Relaxed structures: MnB2

In MnB2, one Mn atom in 8 was replaced by Li, As or Pd. All runs used one cell of 24 atoms, in which the atoms and the lattice relaxed.

MnB2 (P6/mmm), spin-polarized, not the ground state, relaxed in r2SCAN+rVV10:
{"group": "P6/mmm", "cell": {"a": 2.984, "c": 3.053}, "sites": [["B", "2d", "1/3", "2/3", 0.5], ["Mn", "1a", 0, 0, 0]]}

Li substituting for Mn in MnB2 (P6/mmm), 1 in 8, spin-polarized, not the ground state, relaxed in r2SCAN:
{"group": "P6/mmm", "cell": {"a": 5.94, "c": 5.96}, "sites": [["B", "4h", "1/3", "2/3", 0.2477], ["B", "12o", 0.1669, 0.3337, 0.2448], ["Li", "1a", 0, 0, 0], ["Mn", "1b", 0, 0, 0.5], ["Mn", "3f", 0, 0.5, 0], ["Mn", "3g", 0, 0.5, 0.5]]}

Li substituting for Mn in MnB2 (P6/mmm), 1 in 8, spin-polarized, not the ground state, relaxed in PBEsol:
{"group": "P6/mmm", "cell": {"a": 5.927, "c": 5.775}, "sites": [["B", "4h", "1/3", "2/3", 0.2518], ["B", "12o", 0.1667, 0.3334, 0.2485], ["Li", "1a", 0, 0, 0], ["Mn", "1b", 0, 0, 0.5], ["Mn", "3f", 0, 0.5, 0], ["Mn", "3g", 0, 0.5, 0.5]]}

Li substituting for Mn in MnB2 (P6/mmm), 1 in 8, spin-polarized, not the ground state, relaxed in r2SCAN+rVV10:
{"group": "P6/mmm", "cell": {"a": 5.935, "c": 5.935}, "sites": [["B", "4h", "1/3", "2/3", 0.2479], ["B", "12o", 0.1668, 0.3337, 0.2449], ["Li", "1a", 0, 0, 0], ["Mn", "1b", 0, 0, 0.5], ["Mn", "3f", 0, 0.5, 0], ["Mn", "3g", 0, 0.5, 0.5]]}

As substituting for Mn in MnB2 (P6/mmm), 1 in 8, spin-polarized, not the ground state, relaxed in r2SCAN:
{"group": "P6/mmm", "cell": {"a": 6.015, "c": 6.541}, "sites": [["As", "1a", 0, 0, 0], ["B", "4h", "1/3", "2/3", 0.254], ["B", "12o", 0.1679, 0.3358, 0.2621], ["Mn", "1b", 0, 0, 0.5], ["Mn", "3f", 0, 0.5, 0], ["Mn", "3g", 0, 0.5, 0.5]]}

As substituting for Mn in MnB2 (P6/mmm), 1 in 8, spin-polarized, not the ground state, relaxed in PBEsol (doubtful: it relaxed to a cell whose proportions differ from the given one's by over 8%):
{"group": "P6/mmm", "cell": {"a": 5.971, "c": 5.985}, "sites": [["As", "1a", 0, 0, 0], ["B", "4h", "1/3", "2/3", 0.2479], ["B", "12o", 0.1681, 0.3363, 0.2571], ["Mn", "1b", 0, 0, 0.5], ["Mn", "3f", 0, 0.5, 0], ["Mn", "3g", 0, 0.5, 0.5]]}

As substituting for Mn in MnB2 (P6/mmm), 1 in 8, spin-polarized, not the ground state, relaxed in r2SCAN+rVV10:
{"group": "P6/mmm", "cell": {"a": 6.008, "c": 6.496}, "sites": [["As", "1a", 0, 0, 0], ["B", "4h", "1/3", "2/3", 0.2542], ["B", "12o", 0.1678, 0.3357, 0.2618], ["Mn", "1b", 0, 0, 0.5], ["Mn", "3f", 0, 0.5, 0], ["Mn", "3g", 0, 0.5, 0.5]]}

Pd substituting for Mn in MnB2 (P6/mmm), 1 in 8, spin-polarized, not the ground state, relaxed in r2SCAN:
{"group": "P6/mmm", "cell": {"a": 6.004, "c": 6.323}, "sites": [["B", "4h", "1/3", "2/3", 0.2519], ["B", "12o", 0.1685, 0.3369, 0.2606], ["Mn", "1b", 0, 0, 0.5], ["Mn", "3f", 0, 0.5, 0], ["Mn", "3g", 0, 0.5, 0.5], ["Pd", "1a", 0, 0, 0]]}

Pd substituting for Mn in MnB2 (P6/mmm), 1 in 8, spin-polarized, not the ground state, relaxed in PBEsol:
{"group": "P6/mmm", "cell": {"a": 5.981, "c": 5.851}, "sites": [["B", "4h", "1/3", "2/3", 0.2456], ["B", "12o", 0.1685, 0.337, 0.2596], ["Mn", "1b", 0, 0, 0.5], ["Mn", "3f", 0, 0.5, 0], ["Mn", "3g", 0, 0.5, 0.5], ["Pd", "1a", 0, 0, 0]]}

Pd substituting for Mn in MnB2 (P6/mmm), 1 in 8, spin-polarized, not the ground state, relaxed in r2SCAN+rVV10:
{"group": "P6/mmm", "cell": {"a": 5.997, "c": 6.29}, "sites": [["B", "4h", "1/3", "2/3", 0.2517], ["B", "12o", 0.1685, 0.337, 0.2605], ["Mn", "1b", 0, 0, 0.5], ["Mn", "3f", 0, 0.5, 0], ["Mn", "3g", 0, 0.5, 0.5], ["Pd", "1a", 0, 0, 0]]}
